Relaxed structures: TaNbN2

The amount of B in TaNbN2 was varied, by putting it in place of one N atom (next to 4 Nb and 2 Ta) in cells of 40, 16 and 8 atoms. In each cell the atoms and the lattice relaxed.

B substituting for N (next to 4 Nb and 2 Ta) in TaNbN2 (Imm2), 5% B, relaxed in r2SCAN:
40
Lattice="-4.4291 5.7562 -2.5585 -4.4291 -5.7562 -2.5585 -5.9124 0 5.1291" pbc="T T T"
B -8.862 0 -3.421
Nb -7.374 -1.434 -2.552
Nb -7.374 1.434 -2.552
N -4.432 -2.852 -0.85
N -1.486 0 -0.85
N -4.432 2.852 -0.85
N -7.398 -2.872 -0.845
N -13.287 0 -0.836
N -10.352 0 -0.802
N -7.373 0 -0.804
N -4.428 0 -0.823
N -7.398 2.872 -0.845
Nb -8.862 -4.323 -0.002
Nb -5.919 -4.323 0.011
Ta -11.822 -1.444 0.023
Ta -8.861 -1.443 0.011
Ta -5.903 -1.444 0.014
Ta -2.95 -1.444 0.006
Ta -11.822 1.444 0.023
Ta -8.861 1.443 0.011
Ta -5.903 1.444 0.014
Ta -2.95 1.444 0.006
Nb -8.862 4.323 -0.002
Nb -5.919 4.323 0.011
N -11.824 -2.884 1.704
N -8.852 -2.871 1.713
N -5.905 -2.873 1.723
N -11.803 0 1.693
N -8.864 0 1.687
N -5.909 0 1.682
N -2.972 0 1.682
N -11.824 2.884 1.704
N -8.852 2.871 1.713
N -5.905 2.873 1.723
Ta -10.342 -4.314 2.558
Nb -10.335 -1.433 2.566
Nb -7.388 -1.433 2.556
Nb -10.335 1.433 2.566
Nb -7.388 1.433 2.556
Ta -10.342 4.314 2.558

B substituting for N (next to 4 Nb and 2 Ta) in TaNbN2 (Imm2), 5% B, relaxed in PBE:
40
Lattice="-4.4464 5.7764 -2.5681 -4.4464 -5.7764 -2.5681 -5.934 0 5.1457" pbc="T T T"
B -8.896 0 -3.43
Nb -7.401 -1.44 -2.562
Nb -7.401 1.44 -2.562
N -4.449 -2.866 -0.854
N -1.491 0 -0.854
N -4.449 2.866 -0.854
N -7.426 -2.884 -0.85
N -13.338 0 -0.842
N -10.39 0 -0.809
N -7.403 0 -0.811
N -4.445 0 -0.829
N -7.426 2.884 -0.85
Nb -8.896 -4.338 -0.003
Nb -5.942 -4.337 0.01
Ta -11.867 -1.45 0.02
Ta -8.895 -1.449 0.01
Ta -5.926 -1.45 0.013
Ta -2.961 -1.449 0.005
Ta -11.867 1.45 0.02
Ta -8.895 1.449 0.01
Ta -5.926 1.45 0.013
Ta -2.961 1.449 0.005
Nb -8.896 4.338 -0.003
Nb -5.942 4.337 0.01
N -11.869 -2.893 1.708
N -8.886 -2.88 1.717
N -5.927 -2.882 1.728
N -11.848 0 1.699
N -8.898 0 1.694
N -5.932 0 1.689
N -2.981 0 1.689
N -11.869 2.893 1.708
N -8.886 2.88 1.717
N -5.927 2.882 1.728
Ta -10.381 -4.327 2.566
Nb -10.374 -1.438 2.573
Nb -7.416 -1.437 2.564
Nb -10.374 1.438 2.573
Nb -7.416 1.437 2.564
Ta -10.381 4.327 2.566

B substituting for N (next to 4 Nb and 2 Ta) in TaNbN2 (Imm2), 12.5% B, relaxed in r2SCAN:
16
Lattice="5.9412 0 0.0002 2.9704 0 -5.1555 -1.4854 5.7549 -2.5779" pbc="T T T"
N 4.472 2.869 -6.025
N 7.409 2.868 -6.005
Ta 2.969 1.441 -5.159
Ta 5.942 1.442 -5.152
Nb 2.976 4.322 -5.156
Nb 5.936 4.322 -5.158
N 5.94 0 -3.466
B 2.974 0 -3.448
N 2.953 2.887 -3.427
N 5.957 2.886 -3.447
Nb 1.48 1.433 -2.58
Nb 4.461 1.433 -2.578
Ta 1.486 4.313 -2.574
Ta 4.454 4.314 -2.581
N 1.483 0 -0.835
N 4.457 0 -0.836

B substituting for N (next to 4 Nb and 2 Ta) in TaNbN2 (Imm2), 12.5% B, relaxed in PBE:
16
Lattice="5.9629 0 0.0002 2.9813 0 -5.172 -1.4908 5.7761 -2.5861" pbc="T T T"
N 4.488 2.882 -6.044
N 7.437 2.883 -6.025
Ta 2.98 1.448 -5.176
Ta 5.964 1.448 -5.169
Nb 2.987 4.337 -5.172
Nb 5.957 4.337 -5.174
B 2.985 0 -3.456
N 5.961 0 -3.475
N 5.978 2.895 -3.458
N 2.965 2.894 -3.439
Nb 1.485 1.439 -2.588
Nb 4.478 1.439 -2.586
Ta 1.492 4.328 -2.583
Ta 4.471 4.328 -2.59
N 1.489 0 -0.84
N 4.473 0 -0.841

B substituting for N (next to 4 Nb and 2 Ta) in TaNbN2 (Imm2), 25% B, relaxed in r2SCAN:
8
Lattice="2.9956 0 0 0 0 5.2146 -1.4978 -5.7611 2.6073" pbc="T T T"
N 0 -2.899 1.738
B 0 0 1.721
Ta 1.498 -4.322 2.603
Nb 1.498 -1.438 2.612
N 1.498 -2.862 4.345
N 1.498 0 4.364
Nb 0 -4.323 5.219
Ta 0 -1.439 5.21

B substituting for N (next to 4 Nb and 2 Ta) in TaNbN2 (Imm2), 25% B, relaxed in PBE:
8
Lattice="3.0057 0 0 0 0 5.23 -1.5029 -5.7838 2.615" pbc="T T T"
N 0 -2.904 1.741
B 0 0 1.728
Ta 1.503 -4.337 2.609
Nb 1.503 -1.446 2.621
N 1.503 -2.879 4.356
N 1.503 0 4.376
Nb 0 -4.338 5.236
Ta 0 -1.447 5.224
